Relaxed structures: Ba3TaTi2O9

In Ba3TaTi2O9, one Ti atom in 4 was replaced by Fe or Bi. All runs used one cell of 30 atoms, in which the atoms and the lattice relaxed.

Ba3TaTi2O9 (P2/m), relaxed in PBEsol:
{"group": "P2/m", "cell": {"a": 5.672, "b": 4.011, "c": 8.966, "beta": 108.43}, "sites": [["Ba", "1b", 0, 0.5, 0], ["Ba", "2n", 0.329, 0.5, 0.6581], ["O", "1c", 0, 0, 0.5], ["O", "1e", 0.5, 0.5, 0], ["O", "1g", 0.5, 0, 0.5], ["O", "2m", 0.1686, 0, 0.8347], ["O", "2m", 0.3339, 0, 0.1654], ["O", "2n", 0.1662, 0.5, 0.3325], ["Ta", "1d", 0.5, 0, 0], ["Ti", "2m", 0.1689, 0, 0.3377]]}

Fe substituting for Ti in Ba3TaTi2O9 (P2/m), 1 in 4, spin-polarized, relaxed in PBEsol:
30
Lattice="4.0198 -0.003 -5.6894 4.0198 -0.0021 5.6894 0.0054 -8.5264 -2.8454" pbc="T T T"
O 4.04 -7.126 -7.112
Ta 4.025 -8.518 -5.694
Ti 4.022 -2.885 -5.697
O 4.038 -7.12 -4.297
O 4.026 -4.285 -4.265
O 4.022 -1.402 -4.268
Ba 2.001 -2.902 -2.85
Ba 6.02 -2.904 -2.851
O 2.056 -5.725 -2.849
O 6.069 -5.728 -2.849
Ti 3.955 -5.622 -2.834
O 4.034 -4.333 -1.496
O 4.022 -1.381 -1.483
O 4.032 -7.125 -1.417
O 0.006 -4.282 -1.427
O 2.021 -8.509 -0.005
Ta 4.024 -8.526 -0.008
O 6.036 -8.506 -0.006
Ba 2.013 -5.59 -0.006
Ba 6.006 -5.593 -0.004
Fe 4.023 -2.86 -0.006
O 1.932 -2.84 -0.004
O 6.116 -2.84 -0.004
Ba 2.018 -0.03 -0.005
Ba 6.014 -0.033 -0.005
O 4.032 -7.13 1.426
O 4.034 -4.338 1.487
O 4.023 -1.383 1.474
Ti 3.952 -5.635 2.822
O 4.023 -1.402 4.253

Bi substituting for Ti in Ba3TaTi2O9 (P2/m), 1 in 4, relaxed in PBEsol:
30
Lattice="4.0693 0.0221 -5.8244 4.0713 -0.0224 5.8258 -0.0002 -8.7342 -2.8791" pbc="T T T"
O 4.041 -7.261 -7.222
O 4.057 -4.386 -7.201
Ta 4.055 -8.694 -5.834
O 6.087 -8.621 -5.779
Ti 4.062 -3.09 -5.772
O 4.038 -7.247 -4.381
O 4.065 -4.366 -4.401
O 4.06 -1.368 -4.294
Ba 2.011 -8.72 -2.869
Ba 6.119 -8.725 -2.868
O 1.968 -5.898 -2.871
Ti 4.122 -5.917 -2.856
O 6.047 -5.899 -2.862
Ba 2.024 -3.008 -2.878
Ba 6.096 -3.013 -2.871
O 4.008 -4.461 -1.676
O 4.052 -1.278 -1.527
O 4.054 -7.25 -1.398
O 6.088 -8.654 0.039
Bi 4.058 -2.948 0.024
O 1.824 -2.766 -0.018
O 6.304 -2.771 -0.01
Ta 4.056 -8.703 0.102
Ba 2.019 -5.836 0.052
Ba 6.125 -5.839 0.057
O 4.049 -7.285 1.511
O 4.042 -1.258 1.535
O 4.012 -4.502 1.7
Ti 4.12 -5.869 2.984
O 4.058 -1.374 4.291
